Orthorhombic Sr3NiBi3 from first principles

The starting structure is that of Ba3AlSb3 (Cmce), with Al replaced by Ni, Ba replaced by Sr, and Sb replaced by Bi.

Method
VASP relaxed the atoms and the lattice in PBE, with PBE PAW potentials (Ni_pv, Sr_sv, Bi), a 520 eV cutoff, Gaussian smearing of 0.1 eV and 4×4×2 k-points along the computed cell's own vectors. The spins are collinear and spin–orbit coupling is left out, so no moment has an orbital part. An atom's moment is the part within a sphere round it, so the atoms' moments needn't add up to the cell's.

Computing times, on virtual CPUs of a shared Intel Xeon server
Method | k-points | Work | Runs | Total CPU time
PBE (VASP) | 4×4×2 | 1 cell of 28 atoms, relaxed | 5 | 16 h
A total includes any relaxation, mostly from another method's geometry, and further runs for band edges, spin states, other properties or references, whose cells and meshes can differ.

The PBE formation energy is against the pure elements, each relaxed by the same method, and has no fitted corrections. In a test on known compounds, such values lay typically 0.05 eV per atom from measured enthalpies, and over 0.18 in one case of ten. It doesn't show whether the crystal is stable against other compounds.

Results
Property | Method and value
Net spin moment of the 28-atom cell | PBE gives 0.00 μB
Formation energy | PBE gives −0.606 eV/atom
Volume | PBE gives 34.97 Å³ per atom

In PBE the state given has no atom with a moment of 0.1 μB or more, and no gap or one of under 0.1 eV. Its spins started with sizes of 1.5 μB on Ni. The crystal was first relaxed from a start with parallel spins, and two other patterns of signs were then tried at that geometry. Both ended with much the same moments as the first. An order that wasn't tried may lie lower. The relaxation kept the symmetry of the atoms and their starting spins. Any distortions of under 0.02 Å were then averaged out.

Structure
The crystal is orthorhombic (Cmce). Its 28-atom cell in JSON:
{"lattice_angstrom": [[10.2488, -3.4785, 0.0], [10.2488, 3.4785, 0.0], [0.0, 0.0, 13.7318]], "species": ["Ni", "Ni", "Ni", "Ni", "Sr", "Sr", "Sr", "Sr", "Sr", "Sr", "Sr", "Sr", "Sr", "Sr", "Sr", "Sr", "Bi", "Bi", "Bi", "Bi", "Bi", "Bi", "Bi", "Bi", "Bi", "Bi", "Bi", "Bi"], "fractional": [[0.4204, 0.4204, 0.5], [0.0796, 0.0796, 0.0], [0.5796, 0.5796, 0.5], [0.9204, 0.9204, 0.0], [0.4737, 0.8708, 0.8721], [0.6292, 0.0263, 0.6279], [0.0263, 0.6292, 0.3721], [0.8708, 0.4737, 0.1279], [0.5263, 0.1292, 0.1279], [0.3708, 0.9737, 0.3721], [0.9737, 0.3708, 0.6279], [0.1292, 0.5263, 0.8721], [0.1902, 0.8098, 0.6402], [0.6902, 0.3098, 0.8598], [0.3098, 0.6902, 0.1402], [0.8098, 0.1902, 0.3598], [0.9635, 0.355, 0.8824], [0.145, 0.5365, 0.6176], [0.5365, 0.145, 0.3824], [0.355, 0.9635, 0.1176], [0.0365, 0.645, 0.1176], [0.855, 0.4635, 0.3824], [0.4635, 0.855, 0.6176], [0.645, 0.0365, 0.8824], [0.3007, 0.6993, 0.3909], [0.8007, 0.1993, 0.1091], [0.1993, 0.8007, 0.8909], [0.6993, 0.3007, 0.6091]]}

Spin moments in μB, in the same order of atoms:
PBE: 0.00 0.00 0.00 0.00 0.00 0.00 0.00 0.00 0.00 0.00 0.00 0.00 0.00 0.00 0.00 0.00 0.00 0.00 0.00 0.00 0.00 0.00 0.00 0.00 0.00 0.00 0.00 0.00